Relaxed structures: ZnSnO3

The amount of Ge in ZnSnO3 was varied, by putting it in place of one Sn atom in cells of 70, 40 and 20 atoms. In each cell the atoms and the lattice relaxed.

ZnSnO3 (R32), relaxed in HSE06:
{"group": "R32", "cell": {"a": 5.263, "c": 14.221}, "sites": [["O", "9d", 0, 0.7081, 0], ["O", "9e", 0, 0.3125, 0.5], ["Sn", "6c", 0, 0, 0.1033], ["Zn", "6c", 0, 0, 0.3876]]}

Ge substituting for Sn in ZnSnO3 (R32), 7.14% Ge, relaxed in PBEsol:
{"group": "R3", "cell": {"a": 13.905, "c": 14.152}, "sites": [["Ge", "3a", 0, 0, 0.4988], ["O", "9b", 0.0083, 0.3408, 0.8986], ["O", "9b", 0.0085, 0.6843, 0.0674], ["O", "9b", 0.0293, 0.4661, 0.0654], ["O", "9b", 0.0399, 0.147, 0.2347], ["O", "9b", 0.0433, 0.1316, 0.9], ["O", "9b", 0.0522, 0.491, 0.7336], ["O", "9b", 0.0529, 0.1372, 0.5609], ["O", "9b", 0.0607, 0.473, 0.3979], ["O", "9b", 0.1224, 0.0793, 0.4042], ["O", "9b", 0.1344, 0.7664, 0.568], ["O", "9b", 0.1374, 0.7484, 0.2344], ["O", "9b", 0.1485, 0.1121, 0.0668], ["O", "9b", 0.1534, 0.0906, 0.7337], ["O", "9b", 0.1561, 0.7707, 0.8997], ["Sn", "3a", 0, 0, 0.2978], ["Sn", "9b", 0.0482, 0.81, 0.171], ["Sn", "9b", 0.0487, 0.8099, 0.9631], ["Sn", "9b", 0.1434, 0.4279, 0.5029], ["Sn", "9b", 0.147, 0.4342, 0.2938], ["Zn", "3a", 0, 0, 0.0121], ["Zn", "3a", 0, 0, 0.7868], ["Zn", "9b", 0.0455, 0.8056, 0.6812], ["Zn", "9b", 0.0464, 0.813, 0.4567], ["Zn", "9b", 0.1414, 0.4302, 0.0137], ["Zn", "9b", 0.1425, 0.4273, 0.7872]]}

Ge substituting for Sn in ZnSnO3 (R32), 12.5% Ge, relaxed in HSE06:
{"group": "R3", "cell": {"a": 10.474, "c": 14.12}, "sites": [["Ge", "3a", 0, 0, 0.5007], ["O", "9b", 0.0008, 0.1411, 0.5957], ["O", "9b", 0.003, 0.8431, 0.1013], ["O", "9b", 0.0062, 0.8455, 0.4394], ["O", "9b", 0.0148, 0.3368, 0.4316], ["O", "9b", 0.0203, 0.1885, 0.9341], ["O", "9b", 0.0215, 0.6864, 0.9354], ["O", "9b", 0.1653, 0.4801, 0.9328], ["O", "9b", 0.1662, 0.6791, 0.4324], ["Sn", "3a", 0, 0, 0.7023], ["Sn", "9b", 0.0007, 0.5006, 0.4973], ["Sn", "9b", 0.1693, 0.3397, 0.0389], ["Zn", "3a", 0, 0, 0.2126], ["Zn", "3a", 0, 0, 0.9875], ["Zn", "9b", 0.0032, 0.5018, 0.21], ["Zn", "9b", 0.1671, 0.3381, 0.3168]]}

Ge substituting for Sn in ZnSnO3 (R32), 12.5% Ge, relaxed in PBEsol:
{"group": "R3", "cell": {"a": 10.486, "c": 14.11}, "sites": [["Ge", "3a", 0, 0, 0.5005], ["O", "9b", 0.0006, 0.1422, 0.5957], ["O", "9b", 0.0029, 0.8463, 0.1011], ["O", "9b", 0.0095, 0.846, 0.4391], ["O", "9b", 0.0178, 0.3369, 0.4314], ["O", "9b", 0.0191, 0.1873, 0.9341], ["O", "9b", 0.0201, 0.6852, 0.9353], ["O", "9b", 0.1653, 0.4814, 0.9326], ["O", "9b", 0.166, 0.682, 0.4324], ["Sn", "3a", 0, 0, 0.703], ["Sn", "9b", 0.0006, 0.5005, 0.4968], ["Sn", "9b", 0.1694, 0.3398, 0.0393], ["Zn", "3a", 0, 0, 0.2125], ["Zn", "3a", 0, 0, 0.9876], ["Zn", "9b", 0.003, 0.5017, 0.2104], ["Zn", "9b", 0.1671, 0.3377, 0.3173]]}

Ge substituting for Sn in ZnSnO3 (R32), 12.5% Ge, relaxed in r2SCAN:
{"group": "R3", "cell": {"a": 10.473, "c": 14.116}, "sites": [["Ge", "3a", 0, 0, 0.5005], ["O", "9b", 0.0005, 0.1417, 0.5956], ["O", "9b", 0.003, 0.8446, 0.1012], ["O", "9b", 0.0078, 0.846, 0.4392], ["O", "9b", 0.0162, 0.3368, 0.4315], ["O", "9b", 0.0195, 0.1877, 0.9341], ["O", "9b", 0.0206, 0.6856, 0.9353], ["O", "9b", 0.1653, 0.4809, 0.9327], ["O", "9b", 0.1661, 0.6804, 0.4323], ["Sn", "3a", 0, 0, 0.7024], ["Sn", "9b", 0.0007, 0.5006, 0.4971], ["Sn", "9b", 0.1694, 0.3397, 0.039], ["Zn", "3a", 0, 0, 0.2123], ["Zn", "3a", 0, 0, 0.9879], ["Zn", "9b", 0.0032, 0.5018, 0.2101], ["Zn", "9b", 0.167, 0.3377, 0.3175]]}

Ge substituting for Sn in ZnSnO3 (R32), 12.5% Ge, relaxed in r2SCAN+rVV10:
{"group": "R3", "cell": {"a": 10.449, "c": 14.058}, "sites": [["Ge", "3a", 0, 0, 0.5004], ["O", "9b", 0.0002, 0.1418, 0.5954], ["O", "9b", 0.003, 0.8452, 0.1012], ["O", "9b", 0.0086, 0.8462, 0.4388], ["O", "9b", 0.0168, 0.3369, 0.4314], ["O", "9b", 0.0193, 0.1875, 0.9341], ["O", "9b", 0.0203, 0.6855, 0.9353], ["O", "9b", 0.1653, 0.481, 0.9326], ["O", "9b", 0.166, 0.6809, 0.4323], ["Sn", "3a", 0, 0, 0.7025], ["Sn", "9b", 0.0007, 0.5006, 0.4969], ["Sn", "9b", 0.1694, 0.3397, 0.0392], ["Zn", "3a", 0, 0, 0.2124], ["Zn", "3a", 0, 0, 0.9881], ["Zn", "9b", 0.0032, 0.5017, 0.2104], ["Zn", "9b", 0.167, 0.3375, 0.3178]]}

Ge substituting for Sn in ZnSnO3 (R32), 25% Ge, relaxed in HSE06:
20
Lattice="-2.6037 -4.5098 0 5.2075 0 0 -2.6037 -1.5033 9.3398" pbc="T T T"
Zn -2.604 -4.51 0.192
O 3.355 -2.821 0.895
O 1.087 -1.495 0.895
O 3.37 -0.194 0.895
Zn 0 -3.007 1.663
Sn 2.604 -1.503 2.362
O -0.804 -4.41 3.283
O 1.617 -3.001 3.283
O -0.813 -1.609 3.283
Sn -2.604 -4.51 4.185
Zn 0 -3.007 4.916
O 1.124 -4.501 5.686
O -1.856 -3.233 5.686
O 0.732 -1.286 5.686
Zn 2.604 -1.503 6.442
Ge -2.604 -4.51 7
O -0.955 -4.591 7.882
O 1.849 -3.041 7.882
O -0.895 -1.388 7.882
Sn 0 -3.007 8.731

Ge substituting for Sn in ZnSnO3 (R32), 25% Ge, relaxed in PBEsol:
20
Lattice="-2.607 -4.5155 0 5.214 0 0 -2.607 -1.5052 9.3353" pbc="T T T"
Zn -2.607 -4.515 0.18
O 3.366 -2.836 0.895
O 1.075 -1.497 0.895
O 3.38 -0.182 0.895
Zn 0 -3.01 1.659
Sn 2.607 -1.505 2.366
O -0.788 -4.389 3.283
O 1.588 -3.003 3.283
O -0.8 -1.639 3.283
Sn -2.607 -4.515 4.174
Zn 0 -3.01 4.909
O 1.112 -4.506 5.685
O -1.851 -3.226 5.685
O 0.739 -1.299 5.685
Zn 2.607 -1.505 6.432
Ge -2.607 -4.515 7.002
O -0.944 -4.626 7.884
O 1.871 -3.02 7.884
O -0.927 -1.385 7.884
Sn 0 -3.01 8.721

Ge substituting for Sn in ZnSnO3 (R32), 25% Ge, relaxed in r2SCAN:
20
Lattice="-2.6035 -4.5095 0 5.2071 0 0 -2.6035 -1.5032 9.3371" pbc="T T T"
Zn -2.604 -4.509 0.177
O 3.359 -2.829 0.895
O 1.078 -1.494 0.895
O 3.374 -0.186 0.895
Zn 0 -3.006 1.664
Sn 2.604 -1.503 2.362
O -0.795 -4.397 3.284
O 1.602 -3 3.284
O -0.807 -1.622 3.284
Sn -2.604 -4.509 4.182
Zn 0 -3.006 4.907
O 1.116 -4.499 5.687
O -1.851 -3.226 5.687
O 0.735 -1.293 5.687
Zn 2.604 -1.503 6.435
Ge -2.604 -4.509 7.002
O -0.951 -4.605 7.883
O 1.86 -3.031 7.883
O -0.909 -1.384 7.883
Sn 0 -3.006 8.727

Ge substituting for Sn in ZnSnO3 (R32), 25% Ge, relaxed in r2SCAN+rVV10:
20
Lattice="-2.5975 -4.499 0 5.1949 0 0 -2.5975 -1.4997 9.2999" pbc="T T T"
Zn -2.597 -4.499 0.166
O 3.351 -2.824 0.892
O 1.074 -1.49 0.892
O 3.368 -0.185 0.892
Zn 0 -2.999 1.652
Sn 2.597 -1.5 2.355
O -0.79 -4.383 3.273
O 1.593 -2.992 3.273
O -0.803 -1.623 3.273
Sn -2.597 -4.499 4.163
Zn 0 -2.999 4.883
O 1.112 -4.487 5.666
O -1.845 -3.218 5.666
O 0.733 -1.293 5.666
Zn 2.597 -1.5 6.404
Ge -2.597 -4.499 6.977
O -0.947 -4.6 7.856
O 1.86 -3.02 7.856
O -0.912 -1.379 7.856
Sn 0 -2.999 8.69
